Relaxed structures from a DFT study of interstitial P in HfSiO4 (I41/amd)

They can include metastable forms and reference structures, such as a clean host or a free molecule. Learned potentials proposed many of the starting structures, and made any amorphous part.

A periodic cell (Hf16O64PSi16, charge -5, net moment 2 μB), relaxed in HSE06:
97
Lattice="6.5812 -6.5812 5.9708 6.5812 6.5812 5.9708 -6.5812 -6.5812 5.9708" pbc="T T T"
P 1.458 0.303 1.417
O 1.176 -2.05 2.7
O -1.232 -1.638 2.66
Hf 3.183 1.599 3.544
Si 0 -1.712 3.72
O 3.229 -2.812 4.098
O 3.217 -0.412 4.185
O 0.068 -0.475 4.776
O -0.076 -2.884 4.858
Si 3.272 -1.658 5.206
Hf 0.066 -4.962 5.279
O -4.394 -4.587 5.449
O 4.498 -4.584 5.359
O -2.056 -5.016 5.603
O 2.217 -5.029 5.695
O 2.071 1.609 5.688
O 4.555 1.578 5.725
O 2.08 -1.72 6.318
O 4.499 -1.637 6.276
Si -3.333 -5.105 6.731
Si 3.65 -5.055 6.706
Hf -0.004 -1.66 6.706
Hf 6.585 -1.67 6.707
Si 3.301 1.593 6.72
Hf 6.551 4.925 6.728
O 5.39 -5.76 7.037
O 0.006 -3.742 7.144
O 6.57 2.805 7.118
O 0.077 -6.162 7.173
O 6.552 -3.629 7.214
O 6.631 0.39 7.166
O -3.237 -3.718 7.723
O 3.145 -6.201 7.83
O 3.465 -3.792 7.777
O 3.293 0.368 7.793
O 3.289 2.82 7.792
O -2.543 -6.108 7.885
Hf 3.28 -8.236 8.194
Hf -3.366 -8.107 8.162
Si 6.508 -5.005 8.191
Si -0.013 -4.939 8.245
Hf 3.298 -1.706 8.198
Si 6.595 1.622 8.221
O -1.192 -8.285 8.626
O 1.224 -8.272 8.64
O 1.207 -1.687 8.638
O -1.209 -1.649 8.597
O 5.357 -1.594 8.638
O 7.79 -1.64 8.666
O 1.232 -4.902 9.284
O 5.378 1.63 9.277
O 7.784 1.619 9.329
O 5.35 -4.963 9.397
O -1.15 -4.805 9.385
O 7.668 -4.575 9.453
Si 0.001 -8.25 9.706
Hf 3.295 -4.969 9.692
Si -0.023 -1.645 9.705
Si 6.561 -1.636 9.72
Hf 3.295 1.651 9.721
Hf 9.887 1.694 9.682
O 3.391 -9.395 10.052
O 3.265 -7.015 10.149
O 3.35 -2.885 10.056
O 9.87 -2.869 10.087
O 3.212 -0.476 10.129
O 9.896 -0.446 10.123
O 0.029 -9.429 10.8
O 0.004 -7.006 10.751
O -0.052 -2.854 10.77
O 6.458 -2.798 10.841
O -0.06 -0.43 10.765
O 6.582 -0.419 10.792
Si 3.298 -8.249 11.189
Hf -0.023 -4.919 11.202
Hf 6.595 -4.908 11.18
Si 3.252 -1.711 11.184
Si 9.833 -1.676 11.174
Hf 0.052 -11.538 11.336
O 2.071 -4.957 11.597
O 4.494 -4.962 11.646
O 2.031 -2.019 12.166
O 4.477 -1.667 12.245
O 8.605 -1.698 12.237
O 2.08 -8.258 12.258
O 4.512 -8.218 12.255
O 11.017 -1.697 12.277
Si 3.267 -4.959 12.699
Hf 6.529 -1.656 12.717
O 6.618 -6.197 13.069
O 6.601 -3.744 13.095
O 3.222 -6.213 13.724
O 3.268 -3.76 13.769
Hf 3.281 -8.28 14.182
Si 6.584 -4.983 14.155
O 5.306 -5.03 15.092
O 7.799 -4.99 15.204

A periodic cell (Hf16O64PSi16, charge +5), relaxed in DD-RSH-CAM:
97
Lattice="6.5812 -6.5812 5.9708 6.5812 6.5812 5.9708 -6.5812 -6.5812 5.9708" pbc="T T T"
O 1.204 -1.713 2.624
O -1.209 -1.645 2.582
Si -0.012 -1.69 3.678
Hf 3.398 1.359 3.888
O 3.326 -2.983 4.132
O 3.308 -0.603 4.159
O -0.008 -2.889 4.772
O -0.003 -0.487 4.762
Si 3.285 -1.811 5.235
Hf -0.039 -4.927 5.25
O 2.33 -4.979 5.531
O -4.505 -4.978 5.582
O -2.11 -4.837 5.741
O 2.097 1.515 5.725
O 4.51 1.581 5.67
O 4.484 -1.791 6.309
O 2.073 -1.711 6.285
O 4.895 -4.789 6.466
Hf 6.526 -1.553 6.64
Si -3.377 -4.946 6.744
Hf 0.026 -1.686 6.674
Hf 6.566 4.848 6.691
Si 3.225 -4.937 6.831
Si 3.307 1.594 6.768
O -0.001 -6.129 7.137
O 6.717 -6.113 7.116
O 0.062 -3.752 7.103
O 6.596 0.429 7.13
O 6.552 2.82 7.127
O 6.782 -3.698 7.605
P 5.915 -4.987 7.685
O 3.159 -6.192 7.798
O -3.261 -6.131 7.823
O 3.338 0.403 7.834
O 3.321 2.817 7.803
O 3.094 -3.745 7.874
Hf -3.312 -8.265 8.167
Hf 3.266 -8.277 8.199
Si -0.024 -4.925 8.209
Hf 3.234 -1.646 8.241
Si 6.546 1.63 8.209
O -1.221 -8.28 8.649
O -1.227 -1.759 8.612
O 7.807 -1.733 8.599
O 1.171 -1.626 8.609
O 5.361 -1.522 8.563
O 1.173 -8.28 8.658
O 5.29 -5.101 9.026
Si 8.025 -3.429 8.961
O 1.136 -4.979 9.321
O -1.249 -4.87 9.255
O 5.382 1.607 9.331
O 7.757 1.578 9.271
O 7.955 -4.983 9.411
Hf 9.775 1.624 9.524
Si -0.027 -8.291 9.735
Hf 3.173 -4.966 9.708
Si -0.016 -1.695 9.684
Si 6.487 -1.558 9.661
Hf 3.333 1.636 9.685
O 9.481 -2.923 10.027
O 9.888 -0.489 10.037
O 3.265 -9.455 10.098
O 3.29 -7.04 10.09
O 3.309 -2.848 10.112
O 3.293 -0.431 10.142
O 6.797 -3.057 10.23
O -0.057 -0.473 10.747
O -0.006 -9.489 10.847
O -0.076 -7.053 10.777
O 0.012 -2.878 10.778
O 6.556 -0.514 10.834
Hf 0.162 -11.612 10.934
Si 9.757 -1.678 11.145
Si 3.264 -8.241 11.154
Hf 6.635 -5.077 11.179
Hf 0.009 -4.939 11.194
Si 3.295 -1.651 11.194
O 4.521 -4.924 11.484
O 2.081 -4.938 11.58
O 4.486 -8.271 12.237
O 2.067 -8.184 12.242
O 8.584 -1.677 12.249
O 11.012 -1.732 12.165
O 4.518 -1.685 12.258
O 2.081 -1.64 12.264
Si 3.336 -4.901 12.578
Hf 6.56 -1.605 12.82
O 6.544 -3.749 12.982
O 6.501 -6.174 13.065
O 3.331 -6.112 13.659
O 3.288 -3.742 13.693
O 2.825 -10.266 13.777
Hf 3.413 -8.092 14.046
Si 6.527 -4.933 14.087
O 7.776 -4.952 15.138
O 5.365 -4.946 15.251

A periodic cell (Hf16O64PSi16, charge +4, net moment 1 μB), relaxed in DD-RSH-CAM:
97
Lattice="6.5812 -6.5812 5.9708 6.5812 6.5812 5.9708 -6.5812 -6.5812 5.9708" pbc="T T T"
O -1.213 -1.657 2.596
O 1.188 -1.663 2.608
Si -0.011 -1.688 3.683
Hf 3.423 1.373 3.899
O 3.243 -2.937 4.126
O 3.324 -0.582 4.171
O -0.01 -2.886 4.773
O 0.027 -0.502 4.781
Hf -0.036 -4.93 5.249
Si 3.288 -1.789 5.242
O -4.603 -4.994 5.617
O 2.068 -4.988 5.624
O 4.49 -4.947 5.556
O -2.179 -4.841 5.728
O 2.13 1.515 5.724
O 4.537 1.583 5.694
O 4.503 -1.761 6.298
O 2.09 -1.711 6.307
Hf 6.542 -1.543 6.648
Si -3.442 -4.951 6.738
Si 3.29 -4.971 6.675
Hf 0.032 -1.691 6.672
Hf 6.556 4.853 6.69
Si 3.326 1.59 6.784
O 6.511 -6.063 7.089
O 0.007 -3.743 7.116
O 6.615 0.437 7.138
O 6.575 2.826 7.14
O -0.047 -6.141 7.161
O 3.326 -6.185 7.743
O 6.79 -3.678 7.683
O -3.274 -6.123 7.831
O 3.295 -3.778 7.786
O 3.337 0.391 7.844
O 3.316 2.813 7.819
P 5.86 -4.935 7.851
Hf -3.32 -8.274 8.179
Hf 3.276 -8.275 8.193
Si -0.014 -4.924 8.211
Hf 3.259 -1.664 8.226
Si 6.568 1.635 8.233
O -1.214 -1.74 8.616
O 1.192 -1.671 8.608
O 7.83 -1.714 8.614
O 5.381 -1.518 8.57
O -1.22 -8.291 8.66
O 1.178 -8.261 8.66
Si 8.049 -3.422 8.971
O 5.422 -5.13 9.278
O 1.187 -4.965 9.284
O -1.213 -4.874 9.289
O 5.375 1.607 9.328
O 7.773 1.575 9.292
O 7.985 -4.979 9.418
Si -0.02 -8.284 9.741
Hf 3.221 -4.969 9.69
Si 0.003 -1.707 9.683
Si 6.509 -1.55 9.67
Hf 3.293 1.631 9.721
Hf 9.835 1.625 9.669
O 9.504 -2.94 10.044
O 3.256 -9.445 10.107
O 3.29 -7.032 10.078
O 3.319 -2.864 10.094
O 3.292 -0.45 10.143
O 9.869 -0.516 10.057
O 6.837 -3.037 10.254
O -0.034 -0.495 10.747
O -0.055 -7.039 10.775
O 0.023 -2.89 10.777
Hf -0.015 -11.613 10.934
O -0.004 -9.469 10.86
O 6.543 -0.519 10.851
Si 3.267 -8.228 11.155
Hf 6.647 -5.078 11.183
Hf 0.039 -4.937 11.205
Si 3.294 -1.668 11.192
Si 9.765 -1.7 11.157
O 4.526 -4.925 11.542
O 2.102 -4.937 11.582
O 2.073 -8.16 12.245
O 4.49 -8.241 12.236
O 11.023 -1.784 12.167
O 2.079 -1.655 12.261
O 4.515 -1.707 12.259
O 8.596 -1.67 12.266
Si 3.332 -4.894 12.625
Hf 6.557 -1.602 12.821
O 6.595 -3.742 12.961
O 6.561 -6.182 13.054
O 3.321 -6.103 13.707
O 3.279 -3.731 13.73
O 2.821 -10.251 13.778
Hf 3.419 -8.066 14.056
Si 6.579 -4.929 14.062
O 5.375 -4.938 15.145
O 7.77 -4.946 15.162

A periodic cell (Hf16O64PSi16, charge +3), relaxed in DD-RSH-CAM:
97
Lattice="6.5812 -6.5812 5.9708 6.5812 6.5812 5.9708 -6.5812 -6.5812 5.9708" pbc="T T T"
O -1.175 -1.613 2.589
O 1.226 -2.02 2.764
Hf 3.263 1.666 3.716
Si -0.117 -1.667 3.779
O 3.366 -2.883 4.09
O 3.263 -0.473 4.104
O -0.149 -2.885 4.798
O 0.036 -0.446 4.774
Hf 0.016 -4.968 5.238
Si 3.284 -1.688 5.195
O 4.477 1.661 5.457
O -2.087 -4.953 5.602
O -4.506 -4.93 5.637
O 2.131 1.643 5.646
O 2.121 -4.986 5.695
O 4.533 -4.992 5.697
O 2.062 -1.724 6.25
O 4.48 -1.647 6.281
Hf 6.471 5.064 6.588
Si -3.275 -4.905 6.685
Hf -0.015 -1.659 6.725
Hf 6.557 -1.693 6.72
Si 3.392 1.644 6.721
Si 3.31 -4.966 6.772
O -0.004 -6.17 7.084
O 0.013 -3.75 7.082
O 6.566 -3.747 7.13
O 6.622 -6.15 7.155
O 6.493 0.462 7.151
O 6.681 2.828 7.317
O 3.325 -6.174 7.82
O -3.296 -6.112 7.769
O 3.319 -3.752 7.82
O -3.292 -3.716 7.759
O 3.185 0.401 7.783
P 5.547 1.504 7.767
O 3.174 2.853 7.811
Si 0.01 -4.957 8.133
Hf 3.247 -8.248 8.227
Hf -3.138 -8.074 8.198
Si 6.576 -4.93 8.229
Hf 3.252 -1.666 8.205
Si 7.955 2.974 8.313
O -1.175 -8.241 8.601
O 1.205 -8.233 8.622
O -1.234 -1.677 8.616
O 1.172 -1.672 8.612
O 7.758 -1.65 8.593
O 5.345 -1.637 8.616
O -1.197 -4.965 9.195
O 1.205 -4.962 9.223
O 5.381 -4.947 9.307
O 7.784 -4.939 9.288
O 5.424 1.532 9.29
O 7.932 1.861 9.406
Si 0.019 -8.253 9.696
Hf 3.316 -4.946 9.69
Si -0.031 -1.673 9.677
Si 6.563 -1.645 9.678
Hf 3.187 1.626 9.719
Hf 9.987 1.526 9.875
O 3.293 -9.444 10.124
O 3.303 -7.034 10.117
O 9.815 -2.864 10.079
O 9.866 -0.483 10.141
O 3.236 -0.45 10.127
O 3.222 -2.869 10.151
O -0.07 -0.439 10.744
O 6.606 -0.441 10.749
O -0.004 -9.448 10.775
O -0.018 -7.047 10.759
O -0.015 -2.857 10.793
O 6.569 -2.847 10.765
Hf -0.004 -4.999 10.968
Hf 0.021 -11.49 11.193
Si 3.278 -8.232 11.195
Hf 6.632 -4.925 11.21
Si 3.225 -1.651 11.205
Si 9.825 -1.706 11.187
O 2.021 -5.049 11.574
O 4.47 -4.902 11.646
O 11.044 -1.722 12.245
O 2.063 -8.21 12.261
O 4.477 -8.199 12.274
O 4.454 -1.656 12.276
O 8.647 -1.66 12.272
O 2.022 -1.602 12.31
Si 3.228 -5.042 12.627
Hf 6.599 -1.665 12.64
O 6.572 -6.151 13.092
O 6.582 -3.735 13.095
O 2.875 -3.695 13.627
O 3.289 -6.101 13.816
Hf 3.266 -8.243 14.157
Si 6.572 -4.945 14.158
O 5.359 -4.894 15.231
O 7.74 -4.955 15.278

A periodic cell (Hf16O64PSi16, charge +2, net moment 1 μB), relaxed in DD-RSH-CAM:
97
Lattice="6.5812 -6.5812 5.9708 6.5812 6.5812 5.9708 -6.5812 -6.5812 5.9708" pbc="T T T"
O -1.177 -1.678 2.55
O 1.192 -2.127 2.743
Si -0.117 -1.74 3.741
Hf 3.274 1.661 3.745
O 3.392 -2.877 4.103
O 3.253 -0.473 4.121
O 0.026 -0.498 4.732
O -0.189 -2.935 4.798
Si 3.289 -1.69 5.202
Hf 0.001 -5 5.281
O 2.091 1.631 5.629
O 4.488 1.693 5.602
O -2.107 -4.96 5.677
O 2.106 -4.972 5.706
O 4.519 -4.973 5.689
O -4.519 -4.94 5.654
O 2.059 -1.731 6.242
O 4.475 -1.653 6.3
Hf 6.51 5.043 6.49
Si -3.307 -4.924 6.731
Hf -0.028 -1.657 6.679
Hf 6.544 -1.644 6.735
Si 3.296 1.644 6.716
O 7.146 3.068 6.695
Si 3.304 -4.957 6.77
O -0.009 -6.156 7.135
O 6.612 -6.142 7.133
O -0.012 -3.739 7.123
O 6.562 -3.726 7.135
O 6.413 0.521 7.183
O 3.311 -6.17 7.818
O -3.301 -6.121 7.822
O -3.322 -3.722 7.791
O 3.311 -3.749 7.829
O 3.264 0.415 7.771
O 3.205 2.831 7.816
P 5.762 1.638 8.079
Hf 3.268 -8.256 8.213
Hf -3.182 -8.123 8.206
Si -0.012 -4.938 8.191
Si 6.576 -4.934 8.212
Hf 3.261 -1.664 8.205
Si 7.771 2.852 8.175
O -1.251 -1.573 8.536
O -1.188 -8.217 8.617
O 1.204 -8.212 8.643
O 5.345 -1.655 8.647
O 1.172 -1.611 8.556
O 7.75 -1.617 8.6
O -1.218 -4.954 9.258
O 5.378 -4.957 9.295
O 1.195 -4.931 9.263
O 7.782 -4.946 9.279
O 7.954 1.828 9.409
O 5.297 1.192 9.475
Si -0.052 -1.585 9.59
Si 0.008 -8.203 9.717
Hf 3.301 -4.967 9.701
Si 6.569 -1.655 9.703
Hf 3.185 1.598 9.751
Hf 9.965 1.557 9.843
O 3.285 -9.471 10.124
O 3.335 -7.069 10.087
O 9.821 -2.859 10.087
O 3.225 -0.475 10.112
O 9.852 -0.47 10.141
O 3.201 -2.882 10.174
O -0.124 -2.796 10.617
O -0.053 -0.386 10.693
O -0.011 -9.414 10.783
O -0.029 -7.006 10.798
O 6.578 -2.875 10.763
O 6.654 -0.486 10.818
Hf 0.02 -4.901 11.085
Hf 0.005 -11.459 11.193
Si 3.267 -8.25 11.183
Hf 6.596 -4.941 11.179
Si 9.828 -1.69 11.186
Si 3.25 -1.649 11.214
O 2.093 -5.184 11.54
O 4.495 -4.895 11.654
O 11.048 -1.69 12.234
O 2.054 -8.214 12.255
O 4.464 -8.222 12.254
O 4.479 -1.685 12.285
O 8.658 -1.682 12.289
O 2.088 -1.469 12.323
Si 3.249 -5.049 12.639
Hf 6.605 -1.672 12.675
O 6.575 -6.14 13.061
O 6.595 -3.732 13.092
O 2.861 -3.756 13.664
O 3.315 -6.132 13.807
Si 6.57 -4.943 14.148
Hf 3.254 -8.236 14.15
O 5.355 -4.88 15.213
O 7.742 -4.958 15.263

A periodic cell (Hf16O64PSi16, charge +1), relaxed in DD-RSH-CAM:
97
Lattice="6.5812 -6.5812 5.9708 6.5812 6.5812 5.9708 -6.5812 -6.5812 5.9708" pbc="T T T"
O -1.193 -1.679 2.554
O 1.164 -2.158 2.729
Si -0.118 -1.743 3.736
Hf 3.286 1.651 3.756
O 3.394 -2.881 4.114
O 3.223 -0.49 4.109
O 0.036 -0.498 4.728
O -0.194 -2.924 4.808
Si 3.282 -1.688 5.204
Hf 0.007 -5 5.253
O 4.499 1.669 5.517
O -2.101 -4.971 5.686
O 2.115 -4.974 5.728
O 4.53 -4.969 5.693
O -4.513 -4.947 5.66
O 2.154 1.636 5.659
O 2.057 -1.74 6.247
O 4.47 -1.633 6.297
Hf 6.508 5.028 6.488
O 7.173 3.077 6.64
Si -3.301 -4.938 6.738
Hf -0.027 -1.661 6.677
Hf 6.541 -1.594 6.734
Si 3.319 -4.953 6.778
Si 3.422 1.667 6.76
O 0.004 -6.159 7.126
O 6.618 -6.144 7.147
O -0.002 -3.735 7.118
O 6.571 -3.718 7.144
O 6.44 0.531 7.134
O 3.33 -6.166 7.825
O -3.305 -6.139 7.823
O -3.318 -3.727 7.788
O 3.333 -3.741 7.833
O 3.231 0.41 7.789
O 3.108 2.867 7.82
P 5.693 1.698 8.013
Hf 3.253 -8.26 8.213
Hf -3.221 -8.16 8.208
Si 0.003 -4.939 8.18
Si 6.584 -4.927 8.219
Hf 3.257 -1.649 8.207
Si 7.636 2.768 8.189
O -1.251 -1.556 8.525
O -1.208 -8.233 8.614
O 1.188 -8.207 8.637
O 1.17 -1.612 8.563
O 5.344 -1.647 8.645
O 7.751 -1.608 8.606
O -1.207 -4.962 9.232
O 5.392 -4.954 9.309
O 1.211 -4.928 9.253
O 7.791 -4.942 9.292
O 5.298 1.261 9.476
O 7.969 1.808 9.464
Si -0.061 -1.578 9.588
Si -0.009 -8.212 9.709
Hf 3.318 -4.968 9.709
Si 6.565 -1.654 9.701
Hf 3.205 1.598 9.749
Hf 9.96 1.564 9.843
O 3.277 -9.472 10.134
O 3.334 -7.072 10.088
O 9.816 -2.853 10.081
O 3.235 -0.479 10.12
O 9.865 -0.468 10.143
O 3.197 -2.883 10.178
O -0.158 -2.793 10.6
O -0.056 -0.386 10.699
O -0.017 -9.414 10.784
O -0.026 -7.01 10.778
O 6.584 -2.874 10.763
O 6.626 -0.49 10.816
Hf 0.03 -4.905 11.082
Hf 0.012 -11.455 11.203
Si 3.264 -8.25 11.186
Hf 6.653 -4.94 11.199
Si 3.247 -1.653 11.218
Si 9.824 -1.688 11.185
O 2.117 -5.195 11.528
O 4.511 -4.89 11.671
O 11.039 -1.704 12.238
O 2.053 -8.211 12.258
O 4.464 -8.223 12.252
O 4.47 -1.709 12.292
O 8.646 -1.654 12.277
O 2.084 -1.461 12.32
Si 3.252 -5.043 12.65
Hf 6.596 -1.668 12.676
O 6.594 -6.139 13.063
O 6.611 -3.73 13.095
O 2.825 -3.786 13.685
O 3.319 -6.147 13.803
Hf 3.252 -8.239 14.153
Si 6.586 -4.942 14.154
O 5.358 -4.877 15.203
O 7.741 -4.963 15.283

A periodic cell (Hf16O64PSi16, net moment 1 μB), relaxed in DD-RSH-CAM:
97
Lattice="6.5812 -6.5812 5.9708 6.5812 6.5812 5.9708 -6.5812 -6.5812 5.9708" pbc="T T T"
O 1.205 -1.707 2.63
O -1.203 -1.615 2.638
Si -0.013 -1.642 3.718
Hf 3.278 1.657 3.709
O 3.273 -0.427 4.121
O 3.525 -2.812 4.152
O -0.064 -2.833 4.822
O 0.034 -0.43 4.774
Si 3.348 -1.621 5.21
Hf 0.019 -5.006 5.295
O -4.474 -4.899 5.641
O -2.066 -4.927 5.642
O 4.43 1.588 5.561
O 2.047 1.671 5.619
O 4.565 -4.928 5.701
O 2.141 -4.822 5.727
O 2.118 -1.663 6.258
O 4.526 -1.572 6.314
Hf 6.569 4.999 6.642
Si -3.266 -4.902 6.715
Hf 0.021 -1.63 6.685
Hf 6.596 -1.595 6.717
Si 3.256 1.658 6.676
Si 3.343 -4.885 6.768
O 6.119 2.942 6.862
O 6.464 0.517 7.044
O 0.045 -6.121 7.14
O 6.615 -6.106 7.117
O 0.014 -3.711 7.132
O 6.605 -3.689 7.127
O 3.302 2.873 7.745
O -3.281 -6.109 7.783
O 3.313 -6.105 7.817
O -3.273 -3.692 7.778
O 3.368 -3.685 7.836
O 3.265 0.467 7.764
Si 6.204 1.793 7.968
Hf -3.216 -8.203 8.195
Hf 3.3 -8.194 8.196
Si 0.029 -4.905 8.203
Si 6.595 -4.901 8.191
Hf 3.311 -1.608 8.2
O -1.154 -8.162 8.601
O 1.237 -8.226 8.614
O -1.179 -1.604 8.585
O 1.231 -1.589 8.578
O 5.393 -1.598 8.62
O 7.795 -1.609 8.638
P 7.937 2.457 8.931
O -1.19 -4.917 9.257
O 1.229 -4.902 9.274
O 5.391 -4.921 9.259
O 7.796 -4.915 9.261
O 5.288 1.606 9.253
Si 0.03 -1.587 9.649
O 7.88 0.995 9.627
Si 0.038 -8.198 9.689
Hf 3.31 -4.906 9.718
Si 6.581 -1.625 9.709
Hf 3.27 1.669 9.704
Hf 10.042 1.607 9.801
O 3.3 -9.408 10.116
O 3.278 -7 10.109
O 3.321 -2.816 10.132
O 9.884 -2.848 10.115
O 10.003 -0.461 10.114
O 3.269 -0.409 10.108
O 6.587 -2.862 10.75
O 0.047 -2.797 10.693
O 0.026 -0.395 10.747
O 0.027 -9.398 10.77
O 0.035 -6.991 10.751
O 6.466 -0.499 10.864
Hf -0.024 -4.894 11.104
Hf 0.056 -11.467 11.196
Si 3.296 -8.196 11.188
Hf 6.575 -4.929 11.162
Si 3.293 -1.607 11.195
Si 9.891 -1.645 11.187
O 4.501 -4.99 11.556
O 2.08 -4.858 11.65
O 8.67 -1.616 12.241
O 2.096 -8.178 12.273
O 4.5 -8.182 12.261
O 2.082 -1.626 12.263
O 11.077 -1.571 12.267
O 4.5 -1.547 12.265
Si 3.338 -4.881 12.68
Hf 6.582 -1.658 12.68
O 6.596 -6.125 13.085
O 6.587 -3.721 13.09
O 3.599 -3.61 13.614
O 3.332 -6.069 13.782
Hf 3.311 -8.181 14.171
Si 6.616 -4.924 14.157
O 7.819 -4.9 15.231
O 5.455 -4.934 15.277

A periodic cell (Hf16O64PSi16, charge -1), relaxed in DD-RSH-CAM:
97
Lattice="6.5812 -6.5812 5.9708 6.5812 6.5812 5.9708 -6.5812 -6.5812 5.9708" pbc="T T T"
O -1.222 -1.631 2.649
O 1.151 -1.954 2.681
Si -0.025 -1.693 3.735
Hf 3.284 1.616 3.655
O 3.316 -2.902 4.198
O 3.318 -0.489 4.173
O 0.035 -0.439 4.757
O -0.078 -2.854 4.854
Hf -0.025 -4.931 5.24
Si 3.29 -1.674 5.247
O -4.48 -4.605 5.449
O -2.108 -4.92 5.569
O 2.084 -4.941 5.637
O 4.515 -4.981 5.662
O 2.044 1.601 5.667
O 4.48 1.593 5.659
O 2.071 -1.669 6.309
O 4.489 -1.661 6.327
Si -3.322 -4.861 6.641
Si 3.288 -4.949 6.713
Hf -0.019 -1.642 6.721
Hf 6.573 -1.636 6.719
Si 3.265 1.613 6.708
Hf 6.581 4.839 6.736
O -0.027 -3.721 7.146
O 6.526 -3.723 7.109
O 6.587 0.411 7.148
O 6.509 2.799 7.113
O 0.022 -6.125 7.152
O 6.708 -6.139 7.277
P -4.409 -6.269 7.707
O -3.232 -3.663 7.745
O 3.268 -6.153 7.783
O 3.274 -3.735 7.771
O 3.273 0.42 7.804
O 3.276 2.836 7.775
O -2.595 -6.049 7.897
Hf -3.251 -8.325 8.245
Hf 3.288 -8.225 8.2
Si -0.017 -4.916 8.23
Hf 3.276 -1.655 8.226
Si 6.57 1.618 8.214
Si 6.544 -4.828 8.274
O -1.171 -8.29 8.62
O 1.217 -8.224 8.633
O 1.186 -1.652 8.647
O 7.766 -1.655 8.647
O -1.215 -1.594 8.645
O 5.364 -1.628 8.636
O 1.212 -4.928 9.278
O 5.295 -4.947 9.27
O 5.37 1.635 9.277
O 7.774 1.641 9.287
O -1.148 -4.815 9.374
O 7.631 -4.569 9.435
Si 0.012 -8.224 9.699
Hf 3.257 -4.941 9.7
Si -0.016 -1.621 9.727
Si 6.556 -1.629 9.722
Hf 9.855 1.611 9.718
Hf 3.278 1.671 9.676
O 3.351 -9.379 10.063
O 3.266 -7 10.125
O 3.34 -2.862 10.072
O 9.871 -2.86 10.114
O 9.856 -0.453 10.136
O 3.214 -0.451 10.163
O -0.024 -9.423 10.77
O -0.013 -7.02 10.771
O -0.069 -2.835 10.787
O 6.473 -2.786 10.845
O 0.031 -0.425 10.825
O 6.569 -0.411 10.782
Hf 0.025 -11.478 11.151
Si 3.287 -8.214 11.184
Hf -0.035 -4.931 11.189
Hf 6.553 -4.901 11.208
Si 3.243 -1.7 11.196
Si 9.859 -1.672 11.197
O 2.056 -4.948 11.623
O 4.463 -4.946 11.621
O 2.007 -1.99 12.168
O 2.071 -8.233 12.25
O 4.489 -8.19 12.262
O 4.437 -1.66 12.289
O 8.646 -1.666 12.264
O 11.067 -1.655 12.272
Si 3.261 -4.967 12.692
Hf 6.549 -1.625 12.694
O 6.537 -6.152 13.094
O 6.548 -3.733 13.103
O 3.259 -6.172 13.765
O 3.298 -3.795 13.799
Hf 3.281 -8.241 14.194
Si 6.546 -4.947 14.16
O 7.758 -4.952 15.209
O 5.365 -4.95 15.263

A periodic cell (Hf16O64PSi16, charge -2, net moment 1 μB), relaxed in DD-RSH-CAM:
97
Lattice="6.5812 -6.5812 5.9708 6.5812 6.5812 5.9708 -6.5812 -6.5812 5.9708" pbc="T T T"
P 1.638 0.178 1.512
O -1.18 -1.613 2.651
O 1.2 -2.093 2.754
Si 0.008 -1.726 3.744
Hf 3.323 1.663 3.749
O 3.325 -2.843 4.162
O 3.244 -0.435 4.182
O 0.082 -0.475 4.775
O -0.12 -2.873 4.88
Si 3.287 -1.647 5.238
Hf -0.063 -4.944 5.26
O -4.473 -4.608 5.459
O -2.148 -4.982 5.634
O 4.413 -4.836 5.553
O 2.03 -4.928 5.663
O 2.086 1.629 5.705
O 4.494 1.618 5.655
O 2.083 -1.686 6.314
O 4.495 -1.629 6.311
Si -3.401 -4.971 6.722
Si 3.274 -4.925 6.692
Hf 6.587 -1.663 6.725
Hf -0.009 -1.65 6.715
Si 3.302 1.629 6.744
Hf 6.603 4.922 6.709
O 6.055 -6.014 6.991
O 6.518 2.804 7.11
O 0.005 -6.136 7.174
O -0.032 -3.731 7.163
O 6.627 -3.702 7.154
O 6.594 0.415 7.156
O 3.28 -6.138 7.764
O -3.343 -3.707 7.785
O 3.317 -3.732 7.776
O 3.305 0.421 7.812
O 3.309 2.85 7.798
O -2.76 -6.019 7.94
Hf -3.315 -8.24 8.23
Hf 3.317 -8.218 8.2
Si 6.684 -4.961 8.221
Si 0.009 -4.924 8.246
Hf 3.296 -1.651 8.222
Si 6.569 1.633 8.219
O -1.19 -8.241 8.631
O 1.222 -8.231 8.643
O 1.204 -1.685 8.623
O -1.207 -1.627 8.628
O 5.381 -1.619 8.633
O 7.788 -1.634 8.664
O 5.431 -4.982 9.304
O 1.254 -4.929 9.275
O 5.368 1.638 9.298
O 7.769 1.632 9.295
O -1.129 -4.834 9.385
O 7.754 -4.586 9.482
Si 0.005 -8.218 9.705
Hf 3.346 -4.946 9.679
Si 0.002 -1.646 9.7
Si 6.569 -1.631 9.725
Hf 3.268 1.669 9.727
Hf 9.843 1.656 9.694
O 3.374 -9.376 10.07
O 3.298 -7 10.118
O 3.404 -2.875 10.059
O 9.908 -2.836 10.128
O 9.862 -0.43 10.135
O 3.21 -0.477 10.161
O -0.036 -9.416 10.78
O 0.005 -7.01 10.773
O -0.035 -2.843 10.776
O 6.487 -2.791 10.842
O 0.047 -0.435 10.757
O 6.57 -0.416 10.791
Hf -0.038 -11.498 11.187
Si 3.299 -8.214 11.185
Hf 0.022 -4.924 11.214
Hf 6.6 -4.909 11.183
Si 3.281 -1.728 11.193
Si 9.863 -1.638 11.204
O 2.098 -4.949 11.614
O 4.499 -4.946 11.611
O 2.08 -8.216 12.247
O 2.088 -2.082 12.186
O 4.487 -8.201 12.277
O 8.646 -1.652 12.265
O 11.059 -1.658 12.278
O 4.468 -1.616 12.288
Si 3.298 -4.951 12.69
Hf 6.55 -1.635 12.709
O 6.563 -6.16 13.097
O 6.559 -3.731 13.109
O 3.273 -6.168 13.754
O 3.348 -3.778 13.797
Hf 3.281 -8.247 14.184
Si 6.566 -4.951 14.164
O 7.782 -4.949 15.202
O 5.373 -4.962 15.253
